Relaxed structures: K4AuCuAs2

In K4AuCuAs2, one K atom in 16 was replaced by Sr, Cs or Ba. All runs used one cell of 32 atoms, in which the atoms and the lattice relaxed.

Sr substituting for K in K4AuCuAs2 (C2/m), 1 in 16, spin-polarized, relaxed in r2SCAN:
32
Lattice="-7.5213 -0.1093 -5.9214 7.7844 0.1295 -5.9596 -0.2901 -9.9382 5.9545" pbc="T T T"
Cu 0.235 -0.021 -11.805
Au 0.147 -0.011 -8.952
K -0.955 -3.319 -7.523
K 2.809 -1.732 -7.374
As 5.926 0.045 -7.371
As 2.029 -5.033 -7.314
As -1.741 -0.078 -7.272
Cu -3.761 -4.901 -5.973
Cu 0.092 -0.034 -5.84
As -1.922 -4.694 -4.55
As -5.586 -0.16 -4.517
K -2.796 -8.108 -4.436
K 1.106 -6.649 -4.419
K -6.475 -3.363 -4.423
K 1.196 -3.234 -4.45
Sr -2.588 -1.56 -4.44
K 5.02 -1.531 -4.442
Au -0.016 -0.053 -3.093
Au 3.842 -4.911 -2.968
Au -3.816 -4.909 -2.917
K 2.654 -1.743 -1.585
K -5.083 -8.451 -1.48
K 2.569 -8.317 -1.504
K -1.187 -6.738 -1.479
K 6.477 -6.605 -1.505
As 1.883 -5.034 -1.409
K -1.087 -3.338 -1.431
Cu -3.874 -5.033 0.015
As 1.756 -9.882 1.409
As -2.003 -4.917 1.406
K -2.936 -8.046 1.516
K 1.005 -6.624 1.519

Sr substituting for K in K4AuCuAs2 (C2/m), 1 in 16, spin-polarized, relaxed in PBEsol:
32
Lattice="-7.4734 -0.1089 -5.856 7.7218 0.1293 -5.8772 -0.282 -9.8889 5.8805" pbc="T T T"
Au 0.152 -0.019 -8.788
K -0.96 -3.294 -7.423
K 2.787 -1.738 -7.285
As 5.837 0.041 -7.294
As 1.998 -5.012 -7.226
As -1.777 -0.082 -7.178
Cu -3.739 -4.873 -5.883
Cu 7.692 0.085 -5.854
Cu 0.089 -0.035 -5.795
As -1.886 -4.66 -4.491
As -5.585 -0.151 -4.467
K -2.765 -8.064 -4.384
K 1.102 -6.607 -4.362
K -6.433 -3.341 -4.376
K 1.185 -3.208 -4.397
Sr -2.572 -1.549 -4.385
K 4.985 -1.528 -4.385
Au -0.008 -0.052 -3.044
Au -3.791 -4.884 -2.894
Au 3.811 -4.887 -2.926
K 2.639 -1.749 -1.55
K -5.057 -8.4 -1.466
K 2.548 -8.265 -1.48
K -1.178 -6.713 -1.45
K 6.429 -6.58 -1.478
As 1.862 -5.011 -1.381
K -1.08 -3.314 -1.417
Cu -3.845 -5.009 0.011
As 1.747 -9.836 1.388
As -1.972 -4.894 1.387
K -2.913 -8.003 1.488
K 1.006 -6.598 1.5

Cs substituting for K in K4AuCuAs2 (C2/m), 1 in 16, relaxed in r2SCAN:
32
Lattice="-7.5387 0.0798 -5.9813 7.8019 -0.0922 -6.0192 -0.0175 -10.0569 5.9919" pbc="T T T"
K -0.939 -3.316 -7.513
K 2.83 -1.646 -7.504
As 2.186 -4.991 -7.435
Cu 0.224 -10.018 -5.98
As -1.738 -5.232 -4.596
As 1.938 -0.032 -4.6
K -2.527 -8.426 -4.477
K 1.319 -6.78 -4.497
K 1.293 -3.394 -4.484
K -6.394 -3.252 -4.459
Cs -2.651 -1.787 -4.477
K 5.076 -1.821 -4.496
Au 0.166 -10.007 -3.045
Au -3.686 -5.078 -3.007
Au 3.974 -5.065 -3.004
K 2.706 -1.648 -1.553
As -1.762 -10.032 -1.461
K 2.847 -8.302 -1.524
K -4.822 -8.214 -1.512
K 6.667 -6.829 -1.527
K -1.001 -6.735 -1.548
K -1.072 -3.302 -1.498
As 5.9 -10.115 -1.383
As 2.057 -4.987 -1.39
Cu 0.108 -10.042 -0.068
Cu 3.923 -5.157 0
Cu -3.761 -4.97 -0.005
As -5.697 -9.951 1.402
As -1.904 -5.032 1.406
K -2.608 -8.337 1.517
K 1.174 -6.764 1.503
Au 0.052 -10.017 3.054

Cs substituting for K in K4AuCuAs2 (C2/m), 1 in 16, relaxed in PBEsol:
32
Lattice="-7.4927 0.063 -5.9162 7.7399 -0.0738 -5.9354 -0.0325 -9.9899 5.9185" pbc="T T T"
K -0.952 -3.293 -7.419
K 2.803 -1.653 -7.404
As 2.131 -4.96 -7.336
Cu 0.195 -9.953 -5.907
As -1.734 -5.179 -4.54
As 1.946 -0.024 -4.539
K -2.529 -8.353 -4.428
K 1.288 -6.736 -4.442
K 1.261 -3.348 -4.429
K -6.36 -3.235 -4.415
Cs -2.633 -1.765 -4.425
K 5.038 -1.798 -4.437
Au 0.14 -9.943 -3.006
Au -3.679 -5.035 -2.971
Au 3.929 -5.023 -2.965
K -4.811 -8.173 -1.494
K 2.803 -8.244 -1.502
K 6.597 -6.779 -1.496
K -1.015 -6.703 -1.526
K -1.077 -3.28 -1.479
K 2.688 -1.655 -1.528
As -1.781 -9.975 -1.435
As 5.825 -10.04 -1.366
As 2.012 -4.957 -1.374
Cu 0.089 -9.976 -0.053
Cu 3.88 -5.101 0.003
Cu -3.749 -4.947 -0.007
As -5.661 -9.906 1.378
As -1.887 -4.999 1.386
K -2.608 -8.271 1.492
K 1.154 -6.719 1.485
Au 0.035 -9.957 3.007

Ba substituting for K in K4AuCuAs2 (C2/m), 1 in 16, relaxed in r2SCAN:
32
Lattice="-7.5559 -0.0228 -5.9174 7.8134 0.0372 -5.9473 -0.1689 -9.9372 5.9437" pbc="T T T"
Au 0.175 -0.021 -8.785
K -0.917 -3.308 -7.497
K 2.812 -1.695 -7.356
As 5.868 -0.038 -7.424
As 2.119 -4.971 -7.332
As -1.818 -0.075 -7.238
Cu -3.694 -4.898 -5.89
Cu 0.083 -0.027 -5.859
As -1.778 -4.87 -4.531
As -5.789 -0.018 -4.535
K -2.63 -8.202 -4.428
K 1.225 -6.614 -4.418
K -6.519 -3.288 -4.408
K 1.252 -3.25 -4.435
Ba -2.702 -1.654 -4.422
K 5.059 -1.649 -4.44
Au 0.011 -0.031 -3.058
Au 3.923 -4.956 -2.954
Au -3.764 -4.884 -2.969
K 2.674 -1.693 -1.589
K -4.979 -8.297 -1.487
K 2.702 -8.258 -1.493
K -1.088 -6.725 -1.482
K 6.605 -6.689 -1.508
As 1.992 -4.968 -1.362
K -1.036 -3.322 -1.429
Cu -0.028 -0.026 -0.123
Cu -3.82 -4.985 0.003
As 1.863 -9.895 1.397
As -1.95 -4.95 1.402
K -2.841 -8.097 1.513
K 1.104 -6.638 1.516

Ba substituting for K in K4AuCuAs2 (C2/m), 1 in 16, relaxed in PBEsol:
32
Lattice="-7.5009 -0.0201 -5.8604 7.7458 0.0344 -5.8764 -0.159 -9.8827 5.8796" pbc="T T T"
Au 0.155 -0.019 -8.713
K -0.917 -3.279 -7.413
As 2.086 -4.957 -7.253
K 2.782 -1.703 -7.276
As 5.805 -0.036 -7.333
As -1.817 -0.071 -7.165
Cu -3.666 -4.857 -5.834
Cu 0.079 -0.03 -5.8
As -1.753 -4.818 -4.485
As -5.718 -0.027 -4.489
K -2.62 -8.133 -4.387
K 1.212 -6.594 -4.372
K -6.458 -3.267 -4.372
K 1.242 -3.234 -4.39
Ba -2.672 -1.637 -4.377
K 5.016 -1.649 -4.391
Au 0.007 -0.037 -3.019
Au 3.891 -4.931 -2.92
Au -3.733 -4.843 -2.94
K 2.654 -1.704 -1.561
K -4.946 -8.252 -1.47
K 2.674 -8.214 -1.476
K -1.089 -6.683 -1.466
K 6.544 -6.651 -1.48
K -1.03 -3.29 -1.416
As 1.964 -4.952 -1.347
Cu -0.037 -0.027 -0.094
Cu -3.788 -4.959 0.001
As 1.861 -9.85 1.386
As -1.916 -4.919 1.386
K -2.808 -8.042 1.493
K 1.1 -6.613 1.497
